Relaxed structures: Ge9Si5

In Ge9Si5, one Si atom in 15 (site 2 of 5) was replaced by P or Sn. All runs used one cell of 42 atoms, in which the atoms and the lattice relaxed.

P substituting for Si (site 2 of 5) in Ge9Si5 (Cm), 1 in 15, relaxed in r2SCAN:
42
Lattice="-3.6072 0 8.951 8.5695 -5.9444 0.0009 8.5695 5.9444 0.0009" pbc="T T T"
Ge 8.581 -1.981 0.004
Ge 7.188 -3.956 0.314
Ge 7.188 -0.007 0.314
Ge 7.2 3.963 0.309
Si 3.165 -1.981 1.284
Si 11.734 -0.007 1.301
Si 3.165 1.988 1.3
Ge 10.411 -1.981 1.638
Ge 1.833 -0.006 1.609
Ge 10.402 1.987 1.61
Ge 6.326 -3.961 2.603
Ge 6.326 -0.002 2.603
Ge 6.307 3.963 2.595
Ge 4.93 -1.981 2.908
Ge 13.492 0.002 2.923
Ge 4.923 1.98 2.922
Si 0.887 0.001 3.827
Si 9.457 1.981 3.828
Si 9.445 -1.981 3.851
Si 8.18 -3.966 4.129
Si 8.18 0.003 4.129
Si 8.18 3.963 4.112
Si 4.019 -1.981 5.121
Si 12.587 0.018 5.146
Si 4.017 1.964 5.145
Ge 11.267 -1.981 5.446
Ge 2.679 -0.01 5.439
Ge 11.249 1.991 5.44
Ge 7.248 -3.947 6.335
Ge 7.248 -0.016 6.335
Ge 7.246 3.963 6.327
Ge 5.844 -1.981 6.67
Ge 14.436 0.005 6.662
Ge 5.867 1.977 6.661
P 10.358 -1.981 7.686
Si 1.804 -0.011 7.673
Si 10.373 1.992 7.674
Ge 0.46 -1.981 8.011
Ge 9.041 0.024 8.02
Ge 0.471 1.958 8.02
Ge 4.963 -5.93 8.924
Ge 4.963 1.967 8.924

P substituting for Si (site 2 of 5) in Ge9Si5 (Cm), 1 in 15, relaxed in PBEsol:
42
Lattice="-3.6096 0 8.9466 8.5681 -5.9337 -0.0019 8.5681 5.9337 -0.0019" pbc="T T T"
Ge 8.581 -1.978 0.003
Ge 7.185 -3.949 0.314
Ge 7.185 -0.006 0.314
Ge 7.198 3.956 0.306
Si 3.166 -1.978 1.282
Si 11.733 -0.008 1.297
Si 3.165 1.986 1.299
Ge 10.409 -1.978 1.638
Ge 1.834 -0.006 1.606
Ge 10.402 1.984 1.604
Ge 6.324 -3.955 2.603
Ge 6.324 -0.001 2.603
Ge 6.306 3.956 2.592
Ge 4.927 -1.978 2.906
Ge 13.487 0.001 2.921
Ge 4.919 1.977 2.923
Si 9.442 -1.978 3.847
Si 0.888 0.001 3.821
Si 9.456 1.977 3.819
Si 8.18 -3.959 4.122
Si 8.18 0.004 4.122
Si 8.183 3.956 4.101
Si 4.012 -1.978 5.116
Si 12.58 0.018 5.14
Si 4.012 1.96 5.142
Ge 11.259 -1.978 5.443
Ge 2.673 -0.009 5.436
Ge 11.241 1.987 5.434
Ge 7.246 -3.938 6.325
Ge 7.246 -0.018 6.325
Ge 7.246 3.956 6.313
Ge 14.433 0.005 6.65
Ge 5.836 -1.978 6.662
Ge 5.865 1.973 6.652
P 10.355 -1.978 7.68
Si 1.801 -0.008 7.669
Si 10.369 1.986 7.667
Ge 0.455 -1.978 8.006
Ge 9.035 0.018 8.014
Ge 0.467 1.96 8.016
Ge 4.961 -5.918 8.914
Ge 4.961 1.963 8.914

Sn substituting for Si (site 2 of 5) in Ge9Si5 (Cm), 1 in 15, relaxed in r2SCAN:
42
Lattice="-3.6363 0 9.006 8.641 -5.9493 0.0019 8.641 5.9493 0.0019" pbc="T T T"
Ge 0.051 0.02 0.01
Ge 8.692 1.963 0.012
Ge 7.259 -3.965 0.303
Ge 7.259 -0.001 0.303
Ge 7.383 3.966 0.424
Si 3.2 -1.983 1.314
Si 11.825 0.014 1.328
Si 3.184 1.969 1.326
Ge 10.481 -1.983 1.599
Ge 1.861 -0.001 1.67
Ge 10.502 1.984 1.672
Ge 6.4 -3.956 2.599
Ge 6.4 -0.01 2.599
Ge 6.411 3.966 2.66
Ge 4.979 -1.983 2.93
Ge 13.645 0.011 2.908
Ge 5.004 1.972 2.906
Si 9.522 -1.983 3.811
Si 0.89 -0.009 3.878
Si 9.531 1.992 3.88
Si 8.24 -3.97 4.158
Si 8.24 0.004 4.158
Si 8.239 3.966 4.213
Si 4.049 -1.983 5.148
Si 12.703 0.008 5.113
Si 4.062 1.975 5.111
Ge 11.388 -1.983 5.31
Ge 2.701 0.004 5.482
Ge 11.342 1.98 5.484
Ge 7.263 -3.991 6.365
Ge 7.263 0.025 6.365
Ge 7.301 3.966 6.419
Ge 5.894 -1.983 6.687
Ge 14.508 -0.018 6.7
Ge 5.867 2.001 6.698
Sn 10.449 -1.983 7.727
Si 1.806 -0.022 7.73
Si 10.447 2.005 7.732
Ge 0.476 -1.983 8.084
Ge 9.006 0.132 8.086
Ge 0.365 1.851 8.084
Ge 5.015 -1.983 8.966

Sn substituting for Si (site 2 of 5) in Ge9Si5 (Cm), 1 in 15, relaxed in PBEsol:
42
Lattice="-3.6332 0 8.998 8.6338 -5.9449 0.002 8.6338 5.9449 0.002" pbc="T T T"
Ge 0.055 0.022 0.01
Ge 8.689 1.959 0.012
Ge 7.253 -3.962 0.302
Ge 7.253 -0.001 0.302
Ge 7.379 3.963 0.425
Si 3.199 -1.982 1.313
Si 11.816 0.013 1.331
Si 3.182 1.969 1.329
Ge 10.473 -1.982 1.597
Ge 1.863 -0.001 1.671
Ge 10.497 1.982 1.673
Ge 6.396 -3.952 2.598
Ge 6.396 -0.012 2.598
Ge 6.408 3.963 2.663
Ge 4.974 -1.982 2.93
Ge 13.635 0.011 2.906
Ge 5.001 1.97 2.905
Si 9.511 -1.982 3.805
Si 0.888 -0.01 3.875
Si 9.522 1.991 3.877
Si 8.237 -3.968 4.152
Si 8.237 0.005 4.152
Si 8.236 3.963 4.211
Si 4.04 -1.982 5.145
Si 12.688 0.009 5.108
Si 4.055 1.973 5.106
Ge 11.375 -1.982 5.303
Ge 2.696 0.004 5.478
Ge 11.33 1.977 5.48
Ge 7.257 -3.989 6.355
Ge 7.257 0.026 6.355
Ge 7.297 3.963 6.414
Ge 5.889 -1.982 6.674
Ge 14.494 -0.019 6.69
Ge 5.86 2 6.688
Sn 10.439 -1.982 7.721
Si 1.804 -0.021 7.724
Si 10.437 2.002 7.726
Ge 0.478 -1.982 8.078
Ge 8.995 0.132 8.08
Ge 0.361 1.849 8.078
Ge 5.012 -1.982 8.954
